Relaxed structures from a DFT study of Pd on In's site in InP (F-43m)

They can include metastable forms and reference structures, such as a clean host or a free molecule. Learned potentials proposed many of the starting structures, and made any amorphous part.

A periodic cell (In26P27Pd, charge -1), relaxed in r2SCAN+rVV10:
54
Lattice="-8.8286 0 8.8286 0 8.8286 8.8286 -8.8286 8.8286 0" pbc="T T T"
Pd -8.814 8.817 0.012
In -11.656 8.824 2.839
P -4.416 4.398 4.413
P -7.345 7.352 4.403
P -10.27 10.3 4.388
In -2.97 2.899 5.87
In -11.789 5.918 5.876
In -5.879 5.899 5.887
In -8.817 8.826 5.874
In -8.844 14.714 5.905
P -4.384 7.357 7.346
P -7.342 10.297 7.349
P -10.318 13.188 7.337
P -7.357 4.416 7.356
P -10.301 7.37 7.36
P -13.285 10.292 7.388
In -8.829 5.892 8.828
In -11.792 8.824 8.84
In -5.866 8.823 8.815
In -8.829 11.76 8.827
In -11.722 14.728 8.82
In -5.937 14.729 8.828
In -14.77 11.774 8.894
P -10.098 16.198 10.132
P -16.298 10.208 10.218
P -10.299 4.417 10.303
P -13.276 7.359 10.309
P -7.356 7.37 10.299
P -10.314 10.297 10.309
P -4.373 10.293 10.269
P -7.342 13.191 10.315
P -13.237 13.271 10.306
In -14.765 8.904 11.738
In -17.592 11.787 11.738
In -8.819 14.713 11.748
In -11.785 5.899 11.764
In -5.867 5.924 11.783
In -8.843 8.826 11.784
In -5.864 11.73 11.78
In -11.789 11.784 11.785
P -13.238 10.29 13.247
P -16.164 13.272 13.25
P -10.315 13.268 13.242
P -13.239 16.26 13.245
P -10.315 7.351 13.253
P -7.387 10.301 13.268
In -14.693 11.784 14.704
In -6.002 8.824 14.814
In -11.714 8.905 14.756
In -8.896 11.777 14.756
P -13.243 13.268 16.187
P -10.171 10.19 16.287
P -16.39 16.197 16.349
In -11.709 11.766 17.589

A periodic cell (In26P27Pd, charge -1, atomic moments summing to 1.3 μB), relaxed in r2SCAN+rVV10:
54
Lattice="-8.8286 0 8.8286 0 8.8286 8.8286 -8.8286 8.8286 0" pbc="T T T"
In -2.911 0.005 2.914
In -5.894 2.959 2.933
In -8.854 5.952 2.912
P -4.412 4.408 4.416
P -7.344 7.35 4.428
P -10.295 10.299 4.427
In -5.918 0.006 5.915
In -5.899 5.863 5.903
In -8.823 8.824 5.89
In -11.761 11.79 5.897
P -4.421 7.353 7.347
P -7.367 4.36 7.363
P -10.294 7.34 7.364
P -13.233 10.297 7.362
P -7.357 10.307 7.36
P -10.293 13.27 7.362
Pd -8.828 0.079 8.83
In -8.829 5.853 8.828
In -14.752 5.953 8.806
In -11.767 8.825 8.834
In -5.887 8.826 8.824
In -8.826 11.795 8.83
In -2.9 5.959 8.85
In -14.749 11.709 8.87
P -10.18 16.321 10.198
P -10.293 4.36 10.292
P -7.363 7.342 10.293
P -13.231 7.351 10.311
P -16.237 10.134 10.253
P -10.297 10.308 10.299
P -4.419 10.298 10.297
P -13.239 13.25 10.282
P -7.36 13.269 10.301
In -17.613 11.71 11.74
In -11.756 5.863 11.756
In -8.833 8.825 11.768
In -14.708 8.851 11.779
In -11.776 11.791 11.773
In -14.713 14.707 11.771
P -10.311 7.353 13.234
P -13.244 10.314 13.242
P -7.361 10.3 13.234
P -10.289 13.25 13.237
P -16.2 13.25 13.247
P -13.244 16.189 13.243
In -11.774 8.863 14.71
In -8.884 11.712 14.74
In -14.711 11.791 14.711
In -11.775 14.705 14.712
In -8.804 5.959 14.751
P -10.245 10.147 16.235
P -13.248 13.251 16.201
P -16.292 16.322 16.302
In -11.741 11.711 17.604

A periodic cell (In26P27Pd, charge +1), relaxed in r2SCAN+rVV10:
54
Lattice="-8.8286 0 8.8286 0 8.8286 8.8286 -8.8286 8.8286 0" pbc="T T T"
In -2.937 0.058 2.945
In -2.922 5.801 2.924
In -8.818 5.973 2.924
In -8.801 11.688 2.941
In -5.816 8.785 3.015
P -4.412 4.37 4.417
P -7.328 7.331 4.465
P -10.282 10.274 4.46
In -3 8.8 5.825
In -5.889 0.058 5.887
In -5.903 5.803 5.91
In -11.764 5.875 5.897
In -8.809 8.804 5.926
In -11.75 11.794 5.907
In -5.896 11.787 5.901
P -4.456 7.337 7.332
P -7.375 4.306 7.377
P -10.281 7.315 7.377
P -13.201 10.273 7.373
P -7.362 10.309 7.37
P -10.287 13.28 7.366
Pd -8.823 0.133 8.834
In -8.827 5.821 8.831
In -14.742 5.975 8.844
In -2.91 5.98 8.81
In -11.735 8.803 8.846
In -5.918 8.804 8.816
In -2.936 11.687 8.803
In -8.827 11.8 8.831
In -14.722 11.685 8.851
P -10.166 16.373 10.183
P -10.278 4.305 10.285
P -13.194 7.332 10.328
P -7.373 7.315 10.284
P -16.193 10.032 10.3
P -10.29 10.309 10.293
P -4.45 10.273 10.291
P -13.23 13.25 10.282
P -7.366 13.281 10.295
In -8.842 8.805 11.736
In -5.891 5.879 11.764
In -11.759 11.788 11.757
In -5.906 11.795 11.75
P -10.326 7.335 13.198
P -13.24 10.337 13.245
P -7.369 10.275 13.204
P -10.288 13.25 13.23
P -13.24 16.169 13.246
P -16.197 13.25 13.257
In -8.842 5.979 14.739
In -8.858 11.692 14.714
P -10.281 10.052 16.196
P -13.254 13.249 16.205
P -16.308 16.373 16.314

A periodic cell (In26P27Pd, charge +1, atomic moments summing to 1.3 μB), relaxed in r2SCAN+rVV10:
54
Lattice="-8.8286 0 8.8286 0 8.8286 8.8286 -8.8286 8.8286 0" pbc="T T T"
In -2.911 2.927 0.014
In -5.902 5.887 0.017
In -2.906 0.017 2.914
In -5.878 2.936 2.948
In -0.008 2.934 2.924
In -8.812 5.883 2.934
In -2.956 5.891 2.951
P -4.413 4.396 4.416
P -7.357 7.349 4.414
P -10.287 10.282 4.419
In -5.918 0.016 5.916
In -8.816 2.928 5.912
In -2.952 2.935 5.88
In -11.765 5.886 5.895
In -5.874 5.892 5.876
In -0.019 5.885 5.895
In -8.821 8.817 5.896
In -5.88 11.76 5.888
P -7.353 4.417 7.358
P -10.296 7.349 7.363
P -4.407 7.35 7.358
P -13.244 10.279 7.369
P -7.351 10.287 7.358
P -10.299 13.209 7.357
In -5.909 2.931 8.819
In -8.826 5.89 8.831
In -2.925 5.888 8.809
In -11.767 8.817 8.836
In -5.888 8.818 8.824
In -8.829 11.749 8.83
Pd -8.821 17.606 8.835
P -16.305 10.186 10.187
P -10.185 16.235 10.194
P -10.297 4.417 10.304
P -7.355 7.35 10.301
P -13.249 7.351 10.301
P -10.303 10.286 10.305
P -4.41 10.28 10.293
P -13.243 13.229 10.306
P -7.357 13.211 10.301
In -14.744 8.841 11.747
In -5.886 5.889 11.768
In -8.834 8.817 11.765
In -11.771 11.76 11.777
P -10.3 7.348 13.245
P -13.24 10.285 13.247
P -7.364 10.281 13.242
P -16.175 13.229 13.242
P -13.238 16.179 13.246
P -10.302 13.226 13.253
In -11.737 8.841 14.744
P -13.233 13.226 16.187
P -10.17 10.177 16.31
P -16.298 16.234 16.292

A periodic cell (In26P27Pd, charge -3), relaxed in r2SCAN+rVV10:
54
Lattice="-8.8286 0 8.8286 0 8.8286 8.8286 -8.8286 8.8286 0" pbc="T T T"
P -4.415 4.433 4.415
P -7.363 7.362 4.383
P -10.311 10.307 4.404
In -2.93 2.969 5.897
In -5.9 5.916 5.893
In -8.83 8.833 5.863
P -13.25 10.307 7.346
P -7.351 4.39 7.351
P -10.299 7.349 7.356
P -4.388 7.359 7.362
P -7.355 10.303 7.355
P -10.293 13.285 7.364
In -8.829 5.856 8.828
In -11.792 8.833 8.827
In -5.866 8.833 8.829
In -8.829 11.801 8.828
Pd -8.823 17.613 8.834
In -14.774 11.707 8.901
In -11.721 14.776 8.915
P -16.332 10.168 10.15
P -10.212 16.314 10.207
P -10.305 4.391 10.307
P -7.357 7.35 10.302
P -13.27 7.362 10.295
P -10.301 10.302 10.304
P -4.405 10.307 10.311
P -13.251 13.229 10.289
P -7.364 13.286 10.292
In -14.787 8.926 11.697
In -17.582 11.706 11.71
In -8.919 14.78 11.714
In -11.739 17.599 11.737
In -11.762 5.916 11.76
In -8.828 8.833 11.795
In -11.793 11.783 11.8
In -5.901 11.797 11.757
In -14.71 14.688 11.778
P -13.24 10.262 13.245
P -16.2 13.23 13.236
P -13.24 16.165 13.244
P -10.296 7.36 13.273
P -7.345 10.307 13.255
P -10.278 13.227 13.254
In -14.688 11.783 14.69
In -11.775 14.683 14.708
In -14.746 17.599 14.747
In -11.697 8.926 14.791
In -8.907 11.699 14.782
In -17.57 14.779 14.769
P -13.231 13.227 16.205
P -10.143 10.153 16.347
P -16.274 16.314 16.277
In -11.706 11.701 17.581
In -14.767 14.778 17.568

A periodic cell (In26P27Pd, charge -2, atomic moments summing to 0.7 μB), relaxed in r2SCAN+rVV10:
54
Lattice="-8.8286 0 8.8286 0 8.8286 8.8286 -8.8286 8.8286 0" pbc="T T T"
P -4.417 4.409 4.412
P -7.354 7.354 4.391
P -10.286 10.305 4.392
In -5.887 5.905 5.887
In -8.821 8.829 5.866
In -11.783 11.751 5.88
P -10.308 13.222 7.348
P -7.354 4.41 7.354
P -10.302 7.364 7.358
P -4.383 7.354 7.354
P -13.276 10.301 7.37
P -7.344 10.297 7.351
In -8.829 5.88 8.828
Pd -17.645 8.827 8.836
In -11.799 8.828 8.834
In -5.859 8.827 8.822
In -8.829 11.772 8.827
In -14.771 11.75 8.899
In -11.718 14.743 8.864
P -16.301 10.203 10.197
P -10.151 16.248 10.162
P -10.302 4.411 10.305
P -13.277 7.356 10.301
P -7.355 7.364 10.301
P -10.312 10.297 10.307
P -4.382 10.301 10.288
P -7.351 13.225 10.307
P -13.24 13.253 10.299
In -14.773 8.911 11.72
In -17.588 11.755 11.723
In -8.865 14.74 11.727
In -11.686 17.625 11.693
In -11.777 5.907 11.765
In -8.838 8.829 11.79
In -11.79 11.783 11.794
In -5.881 11.751 11.772
In -14.7 14.725 11.782
P -13.238 10.276 13.247
P -16.18 13.253 13.244
P -10.296 13.252 13.247
P -13.241 16.225 13.244
P -10.304 7.351 13.264
P -7.371 10.303 13.266
In -14.689 11.784 14.697
In -11.784 14.72 14.704
In -11.707 8.91 14.772
In -8.9 11.746 14.77
In -17.625 14.737 14.754
In -14.801 17.624 14.791
P -13.238 13.251 16.195
P -10.172 10.187 16.304
P -16.335 16.244 16.319
In -11.708 11.743 17.585
In -14.769 14.743 17.616

A periodic cell (In26P27Pd, atomic moments summing to 0.6 μB), relaxed in r2SCAN+rVV10:
54
Lattice="-8.8286 0 8.8286 0 8.8286 8.8286 -8.8286 8.8286 0" pbc="T T T"
In -2.886 0.031 2.893
In -5.88 2.939 2.942
In -8.816 5.928 2.924
In -2.936 5.861 2.933
P -4.41 4.392 4.418
P -7.336 7.347 4.433
P -10.277 10.291 4.423
In -5.946 0.034 5.934
In -11.78 5.902 5.883
In -5.888 5.86 5.9
In -8.813 8.819 5.897
In -11.772 11.768 5.89
P -4.414 7.354 7.341
P -7.37 4.372 7.363
P -10.295 7.349 7.365
P -13.244 10.29 7.379
P -7.349 10.304 7.358
P -10.299 13.235 7.357
Pd -8.83 0.065 8.83
In -14.751 5.937 8.839
In -8.829 5.869 8.828
In -2.899 5.943 8.818
In -11.768 8.819 8.842
In -5.885 8.82 8.818
In -8.825 11.776 8.831
In -14.752 11.734 8.864
P -10.131 16.285 10.169
P -10.291 4.372 10.29
P -13.235 7.35 10.319
P -7.362 7.35 10.291
P -16.249 10.13 10.256
P -10.303 10.304 10.301
P -4.408 10.293 10.28
P -7.352 13.235 10.307
P -13.237 13.261 10.289
In -17.62 11.742 11.75
In -5.881 5.901 11.771
In -8.84 8.821 11.762
In -14.707 8.851 11.788
In -11.775 11.79 11.768
P -10.317 7.352 13.23
P -13.243 10.321 13.24
P -7.38 10.297 13.238
P -10.305 13.267 13.232
P -13.245 16.219 13.243
P -16.185 13.263 13.251
In -8.842 5.936 14.74
In -11.774 8.865 14.701
In -8.883 11.746 14.73
In -14.711 11.79 14.714
P -10.235 10.147 16.232
P -13.253 13.265 16.191
P -16.338 16.287 16.335
In -11.742 11.739 17.605

A periodic cell (In26P27Pd, atomic moments summing to 1.9 μB), relaxed in r2SCAN+rVV10:
54
Lattice="-8.8286 0 8.8286 0 8.8286 8.8286 -8.8286 8.8286 0" pbc="T T T"
In -2.909 2.915 0.008
In -2.93 0.012 2.931
In -0.004 2.918 2.913
In -5.889 2.963 2.939
In -8.841 5.913 2.927
P -4.414 4.418 4.415
P -7.36 7.363 4.412
P -10.3 10.299 4.422
In -5.9 0.013 5.897
In -8.825 2.915 5.919
In -2.941 2.961 5.887
In -11.768 5.88 5.89
In -5.882 5.9 5.879
In -8.828 8.832 5.89
P -7.354 4.42 7.355
P -10.299 7.355 7.36
P -4.412 7.362 7.361
P -13.236 10.3 7.354
P -7.356 10.302 7.358
P -10.295 13.25 7.361
In -5.916 2.919 8.821
In -14.732 5.913 8.819
In -8.828 5.888 8.827
In -2.926 5.914 8.835
In -11.769 8.833 8.829
In -5.889 8.832 8.828
In -8.829 11.777 8.828
Pd -8.824 17.612 8.832
P -16.3 10.199 10.184
P -10.23 16.273 10.229
P -10.3 4.42 10.304
P -13.244 7.363 10.297
P -7.358 7.355 10.299
P -10.3 10.303 10.301
P -4.42 10.299 10.303
P -13.25 13.231 10.296
P -7.363 13.252 10.297
In -14.747 8.852 11.739
In -11.777 5.899 11.775
In -5.891 5.883 11.767
In -8.829 8.833 11.767
In -11.776 11.774 11.777
P -10.296 7.362 13.245
P -13.24 10.292 13.246
P -7.355 10.301 13.236
P -16.189 13.23 13.236
P -13.242 16.173 13.244
P -10.293 13.229 13.254
In -8.82 5.914 14.73
In -11.735 8.851 14.75
In -14.708 11.775 14.712
P -13.231 13.229 16.195
P -10.178 10.191 16.31
P -16.255 16.272 16.256

A periodic cell (In63P64Pd, charge +1), relaxed in r2SCAN+rVV10:
128
Lattice="-11.7714 0 11.7714 0 11.7714 11.7714 -11.7714 11.7714 0" pbc="T T T"
In -2.916 0.05 2.919
In -2.925 5.839 2.924
In -8.836 5.915 2.935
In -5.863 8.803 2.947
In -11.757 8.936 2.902
In -11.746 14.641 2.92
In -8.758 11.768 3.019
P -4.412 4.398 4.412
P -7.351 7.35 4.42
P -13.229 13.236 4.439
P -10.272 10.3 4.451
In -5.886 0.034 5.885
In -11.775 5.9 5.878
In -5.886 5.874 5.885
In -14.708 8.845 5.887
In -8.823 8.802 5.912
In -2.948 8.804 5.862
In -11.754 11.766 5.913
In -5.886 11.751 5.885
In -14.709 14.729 5.9
In -8.822 14.728 5.904
P -7.36 4.398 7.359
P -10.302 7.332 7.379
P -4.419 7.35 7.351
P -13.237 10.294 7.371
P -7.364 10.294 7.367
P -16.174 13.241 7.37
P -10.295 13.258 7.37
P -13.238 16.201 7.368
In -8.847 5.839 8.846
In -2.935 5.915 8.835
In -17.659 8.846 8.837
In -11.769 8.818 8.841
In -5.906 8.805 8.825
In -14.701 11.772 8.843
In -8.834 11.774 8.834
In -17.646 14.728 8.835
In -11.768 14.731 8.841
In -8.857 0.051 8.851
P -10.322 4.343 10.318
P -13.239 7.337 10.305
P -7.378 7.334 10.301
P -16.173 10.295 10.307
P -10.304 10.299 10.303
P -4.442 10.308 10.272
P -19.108 13.234 10.314
P -13.238 13.254 10.305
P -7.37 13.258 10.296
P -16.175 16.2 10.304
P -10.301 16.217 10.301
P -13.237 19.174 10.303
In -2.917 14.64 11.741
Pd -11.771 0.179 11.772
In -17.665 5.899 11.769
In -11.772 5.858 11.771
In -5.879 5.899 11.771
In -14.702 8.819 11.774
In -8.841 8.82 11.768
In -20.65 8.94 11.788
In -2.891 8.943 11.751
In -17.633 11.767 11.789
In -11.772 11.777 11.771
In -5.911 11.768 11.754
In -20.631 14.637 11.795
In -14.703 14.731 11.775
In -8.84 14.732 11.767
In -11.771 17.695 11.772
P -13.093 22.277 13.108
P -13.223 4.342 13.223
P -16.165 7.332 13.241
P -10.305 7.337 13.237
P -13.24 10.299 13.239
P -7.37 10.296 13.235
P -22.079 13.015 13.245
P -4.434 13.235 13.228
P -16.174 13.258 13.246
P -10.305 13.255 13.237
P -19.143 16.164 13.241
P -13.242 16.217 13.241
P -7.367 16.201 13.238
P -16.153 19.189 13.22
P -10.305 19.174 13.24
P -19.098 10.303 13.27
In -11.774 8.819 14.701
In -5.886 8.847 14.705
In -14.71 11.774 14.708
In -8.842 11.773 14.699
In -17.642 14.728 14.719
In -11.776 14.732 14.702
In -5.897 14.728 14.706
In -20.599 17.656 14.715
In -14.705 17.703 14.703
P -13.241 7.333 16.164
P -16.178 10.294 16.177
P -10.307 10.295 16.171
P -7.369 13.242 16.172
P -19.091 13.272 16.224
P -13.248 13.259 16.172
P -22.069 16.167 16.175
P -16.178 16.226 16.174
P -10.305 16.202 16.174
P -19.131 19.143 16.181
P -13.225 19.185 16.156
P -16.167 22.089 16.167
In -11.788 11.768 17.629
In -14.722 14.73 17.638
In -8.836 14.73 17.642
In -11.771 5.899 17.663
In -8.836 8.846 17.655
In -17.658 17.679 17.656
P -13.271 10.306 19.095
P -10.314 13.238 19.104
P -16.226 13.273 19.088
P -19.138 16.226 19.138
P -13.247 16.171 19.135
P -16.186 19.143 19.131
P -19.148 22.089 19.146
P -22.092 19.187 19.158
In -14.783 11.779 20.526
In -11.789 8.94 20.642
In -11.803 14.645 20.617
In -17.674 14.729 20.594
In -20.611 17.703 20.61
In -14.718 17.656 20.597
P -13.234 13.029 22.07
P -16.176 16.167 22.071
P -19.161 19.188 22.092
P -22.215 22.278 22.212

A periodic cell (In63P64Pd, atomic moments summing to 0.6 μB), relaxed in r2SCAN+rVV10:
128
Lattice="-11.7714 0 11.7714 0 11.7714 11.7714 -11.7714 11.7714 0" pbc="T T T"
In -8.877 8.89 0.014
In -2.865 0.02 2.874
In -8.824 5.886 2.946
In -5.885 8.823 2.944
In -11.754 8.876 2.92
P -4.408 4.402 4.412
P -7.351 7.348 4.421
P -10.274 10.297 4.426
P -13.217 13.242 4.407
In -5.887 0.011 5.885
In -11.773 5.901 5.88
In -5.884 5.875 5.887
In -14.703 8.849 5.885
In -8.821 8.82 5.896
In -2.946 8.824 5.881
In -11.754 11.766 5.884
In -5.887 11.768 5.885
In -14.704 14.711 5.88
P -7.361 4.402 7.361
P -10.295 7.347 7.369
P -4.416 7.35 7.355
P -13.231 10.307 7.367
P -7.352 10.294 7.362
P -16.183 13.244 7.364
P -10.295 13.247 7.358
P -13.239 16.186 7.358
In -14.724 5.902 8.821
In -8.842 5.86 8.843
In -2.944 5.889 8.829
In -17.664 8.85 8.843
In -11.768 8.825 8.834
In -5.881 8.826 8.832
In -14.709 11.776 8.837
In -8.822 11.775 8.826
In -17.67 14.709 8.843
In -11.766 14.719 8.83
In -8.839 17.68 8.839
In -8.909 0.02 8.896
P -10.318 4.373 10.308
P -7.365 7.35 10.295
P -13.241 7.351 10.303
P -16.181 10.309 10.314
P -10.297 10.304 10.297
P -4.402 10.31 10.279
P -19.149 13.238 10.325
P -13.239 13.249 10.305
P -7.351 13.248 10.296
P -16.188 16.184 10.304
P -10.303 16.193 10.306
P -13.244 19.134 10.295
Pd -11.777 0.087 11.771
In -17.663 5.901 11.769
In -11.773 5.87 11.77
In -5.882 5.9 11.773
In -14.712 8.826 11.774
In -8.832 8.827 11.767
In -2.886 8.898 11.761
In -17.667 11.767 11.789
In -11.771 11.773 11.772
In -5.876 11.77 11.755
In -20.654 14.671 11.816
In -14.714 14.718 11.777
In -8.826 14.719 11.767
In -11.769 17.678 11.774
P -13.055 22.171 13.104
P -13.231 4.373 13.23
P -16.177 7.348 13.248
P -10.305 7.353 13.237
P -13.247 10.304 13.245
P -7.362 10.31 13.229
P -22.128 13.08 13.213
P -16.189 13.247 13.246
P -4.391 13.241 13.215
P -10.303 13.251 13.238
P -19.139 16.182 13.243
P -13.238 16.194 13.239
P -7.352 16.184 13.241
P -16.157 19.168 13.228
P -19.133 10.303 13.268
P -10.292 19.131 13.254
In -14.701 5.861 14.699
In -8.824 5.901 14.717
In -11.776 8.826 14.708
In -5.881 8.85 14.699
In -20.589 11.806 14.739
In -14.72 11.776 14.718
In -8.834 11.777 14.706
In -23.497 14.682 14.683
In -17.657 14.724 14.719
In -11.776 14.719 14.715
In -5.871 14.709 14.7
In -14.705 17.679 14.704
P -13.248 7.348 16.175
P -16.187 10.294 16.185
P -10.312 10.309 16.175
P -13.249 13.249 16.187
P -7.359 13.246 16.18
P -19.109 13.259 16.207
P -22.065 16.19 16.184
P -16.183 16.212 16.174
P -10.302 16.186 16.188
P -19.121 19.153 16.189
P -13.236 19.16 16.168
P -16.15 22.092 16.151
In -14.725 14.729 17.649
In -11.771 5.9 17.661
In -8.842 8.849 17.657
In -11.787 11.769 17.659
In -20.593 14.725 17.663
In -8.841 14.711 17.665
In -17.658 17.67 17.657
P -13.266 10.305 19.124
P -10.329 13.245 19.14
P -16.21 13.261 19.103
P -19.136 16.212 19.136
P -13.254 16.199 19.121
P -22.08 19.162 19.149
P -16.196 19.156 19.123
P -19.166 22.093 19.163
In -11.786 8.887 20.632
In -14.725 11.821 20.576
In -17.66 14.728 20.592
In -11.834 14.69 20.622
P -13.19 13.102 22.099
P -16.183 16.191 22.068
P -19.155 19.166 22.085
P -22.242 22.172 22.232
In -14.671 14.679 23.482

A periodic cell (In63P64Pd, charge -1, atomic moments summing to 1.3 μB), relaxed in r2SCAN+rVV10:
128
Lattice="-11.7714 0 11.7714 0 11.7714 11.7714 -11.7714 11.7714 0" pbc="T T T"
In -2.926 5.846 2.928
In -5.879 8.815 2.939
In -11.791 8.889 2.9
P -4.412 4.402 4.414
P -7.354 7.349 4.419
P -10.287 10.295 4.422
P -13.236 13.235 4.408
In -5.884 5.872 5.888
In -8.832 8.815 5.895
In -2.936 8.815 5.881
In -11.766 11.767 5.883
In -5.888 11.767 5.885
In -14.705 14.703 5.883
P -7.359 4.403 7.36
P -10.3 7.338 7.369
P -4.416 7.35 7.356
P -13.239 10.296 7.36
P -7.356 10.294 7.362
P -16.183 13.239 7.36
P -10.298 13.247 7.36
P -13.241 16.188 7.357
In -8.842 5.848 8.846
In -11.773 8.818 8.832
In -5.887 8.817 8.838
In -14.712 11.766 8.832
In -8.829 11.771 8.83
In -17.659 14.705 8.837
In -11.768 14.721 8.832
In -14.708 17.664 8.835
P -10.311 4.369 10.309
P -13.241 7.343 10.303
P -7.365 7.34 10.302
P -16.185 10.296 10.304
P -10.302 10.296 10.301
P -4.414 10.3 10.29
P -19.133 13.239 10.307
P -13.242 13.246 10.302
P -7.36 13.247 10.299
P -16.187 16.189 10.302
P -10.301 16.2 10.301
P -13.246 19.147 10.301
Pd -11.787 0.096 11.774
In -11.772 5.855 11.771
In -14.712 8.819 11.77
In -8.832 8.819 11.773
In -20.658 8.9 11.763
In -17.661 11.769 11.777
In -11.772 11.771 11.771
In -5.88 11.77 11.767
In -20.632 14.659 11.815
In -14.713 14.721 11.775
In -8.831 14.721 11.768
In -17.651 17.661 11.782
In -11.771 17.681 11.773
In -14.665 20.664 11.794
P -13.115 22.178 13.124
P -13.232 4.366 13.231
P -16.176 7.338 13.242
P -10.304 7.343 13.239
P -13.243 10.296 13.241
P -7.359 10.297 13.237
P -22.112 13.119 13.181
P -16.184 13.248 13.245
P -10.302 13.246 13.241
P -4.402 13.235 13.236
P -19.132 16.183 13.241
P -13.243 16.2 13.242
P -7.355 16.186 13.242
P -10.3 19.144 13.25
P -16.172 19.157 13.23
P -19.123 10.299 13.257
In -11.771 8.819 14.71
In -20.604 11.794 14.713
In -14.715 11.771 14.713
In -8.831 11.766 14.711
In -23.497 14.648 14.674
In -17.656 14.725 14.716
In -11.775 14.721 14.712
In -5.878 14.702 14.705
In -20.596 17.651 14.718
In -14.711 17.685 14.709
In -8.831 17.662 14.71
In -17.648 20.606 14.714
In -14.656 23.513 14.66
P -13.241 7.339 16.176
P -16.183 10.295 16.185
P -10.305 10.297 16.182
P -13.246 13.248 16.181
P -7.358 13.238 16.181
P -19.121 13.253 16.194
P -22.075 16.178 16.179
P -16.183 16.207 16.177
P -10.301 16.188 16.186
P -19.132 19.141 16.184
P -13.232 19.155 16.173
P -16.172 22.087 16.17
In -14.72 14.726 17.649
In -11.78 17.663 17.65
In -14.716 20.607 17.648
In -8.829 8.835 17.667
In -11.777 11.769 17.659
In -20.599 14.725 17.66
In -8.834 14.704 17.658
In -23.532 17.662 17.665
In -17.659 17.669 17.655
In -17.658 23.539 17.659
P -13.256 10.301 19.124
P -10.307 13.241 19.13
P -16.198 13.256 19.116
P -19.137 16.209 19.133
P -13.247 16.187 19.124
P -16.189 19.142 19.128
P -19.15 22.089 19.147
P -22.089 19.165 19.15
In -14.714 11.8 20.599
In -17.663 14.725 20.596
In -11.817 14.668 20.622
In -20.607 17.687 20.605
In -14.722 17.654 20.593
In -17.67 20.607 20.6
In -11.76 8.902 20.658
In -20.655 23.529 20.654
P -13.186 13.136 22.099
P -16.183 16.181 22.072
P -19.153 19.165 22.089
P -22.2 22.21 22.203
In -14.676 14.654 23.492
In -17.666 17.663 23.533

A periodic cell (In63P64Pd, charge +1), relaxed in r2SCAN+rVV10:
128
Lattice="-11.7714 0 11.7714 0 11.7714 11.7714 -11.7714 11.7714 0" pbc="T T T"
Pd -0.018 0.01 0.014
In -5.889 5.894 0.003
In -5.881 2.945 2.936
In -8.825 5.9 2.938
In -2.939 5.873 2.938
In -11.779 8.867 2.929
In -14.693 11.766 2.926
In -11.766 14.678 2.916
P -4.41 4.411 4.412
P -7.354 7.363 4.416
P -10.3 10.312 4.418
P -13.237 13.238 4.413
In -5.888 0.015 5.888
In -8.823 2.953 5.871
In -11.764 5.893 5.884
In -5.881 5.883 5.883
In -0.005 5.895 5.889
In -14.717 8.838 5.895
In -8.825 8.828 5.89
In -11.769 11.777 5.899
In -5.887 11.768 5.885
In -14.709 14.717 5.886
In -8.832 14.724 5.893
P -7.355 4.414 7.354
P -10.299 7.359 7.361
P -4.415 7.364 7.354
P -13.24 10.303 7.364
P -7.358 10.309 7.361
P -16.179 13.245 7.359
P -10.299 13.253 7.364
P -13.24 16.193 7.361
In -8.854 0.02 8.848
In -5.876 2.952 8.825
In -14.715 5.89 8.831
In -8.827 5.878 8.828
In -2.94 5.9 8.827
In -17.662 8.845 8.835
In -11.771 8.829 8.834
In -5.886 8.829 8.829
In -14.709 11.775 8.835
In -8.833 11.778 8.835
In -11.77 14.723 8.836
In -5.892 14.723 8.831
P -10.303 4.404 10.301
P -13.241 7.356 10.302
P -7.36 7.359 10.299
P -16.181 10.305 10.304
P -10.301 10.303 10.302
P -4.411 10.314 10.3
P -19.124 13.251 10.3
P -13.241 13.251 10.302
P -7.361 13.253 10.3
P -16.179 16.197 10.301
P -10.302 16.203 10.302
P -13.242 19.156 10.305
In -11.77 5.881 11.769
In -5.884 5.893 11.765
In -14.71 8.829 11.771
In -8.834 8.829 11.77
In -20.639 8.888 11.779
In -2.921 8.87 11.78
In -17.649 11.78 11.77
In -11.771 11.776 11.771
In -5.893 11.777 11.769
In -20.62 14.688 11.773
In -14.708 14.723 11.772
In -8.834 14.723 11.769
In -11.772 17.674 11.771
P -22.165 13.136 13.128
P -13.234 4.398 13.234
P -16.18 7.356 13.242
P -10.302 7.355 13.24
P -19.127 10.318 13.246
P -13.241 10.303 13.24
P -7.362 10.303 13.238
P -4.406 13.237 13.236
P -16.182 13.254 13.242
P -10.302 13.251 13.24
P -19.138 16.183 13.241
P -13.242 16.203 13.24
P -7.359 16.192 13.24
P -16.179 19.151 13.244
P -10.308 19.155 13.243
P -13.145 22.177 13.153
In -8.832 5.889 14.713
In -17.653 8.826 14.714
In -11.772 8.829 14.707
In -5.892 8.839 14.714
In -20.623 11.78 14.696
In -14.71 11.778 14.707
In -8.832 11.775 14.707
In -17.654 14.721 14.71
In -11.773 14.724 14.705
In -14.713 17.671 14.711
P -13.242 7.356 16.178
P -16.185 10.31 16.181
P -10.303 10.305 16.177
P -7.356 13.246 16.176
P -19.139 13.256 16.178
P -13.244 13.255 16.177
P -22.073 16.18 16.176
P -16.189 16.201 16.185
P -10.302 16.198 16.176
P -19.135 19.137 16.189
P -13.248 19.149 16.183
P -16.183 22.074 16.183
In -14.716 8.825 17.647
In -11.771 11.781 17.641
In -14.713 14.722 17.649
In -8.835 8.844 17.658
In -17.66 17.669 17.658
P -13.246 10.316 19.118
P -16.178 13.257 19.135
P -10.3 13.253 19.115
P -19.133 16.206 19.134
P -13.245 16.185 19.133
P -16.193 19.137 19.136
P -22.079 19.164 19.147
P -19.145 22.085 19.142
In -11.78 8.886 20.63
In -14.692 11.779 20.616
In -11.772 14.692 20.611
In -20.607 17.68 20.607
P -16.174 16.177 22.074
P -19.151 19.165 22.081
P -13.122 13.135 22.154
P -22.189 22.228 22.18
In -14.68 14.675 23.535
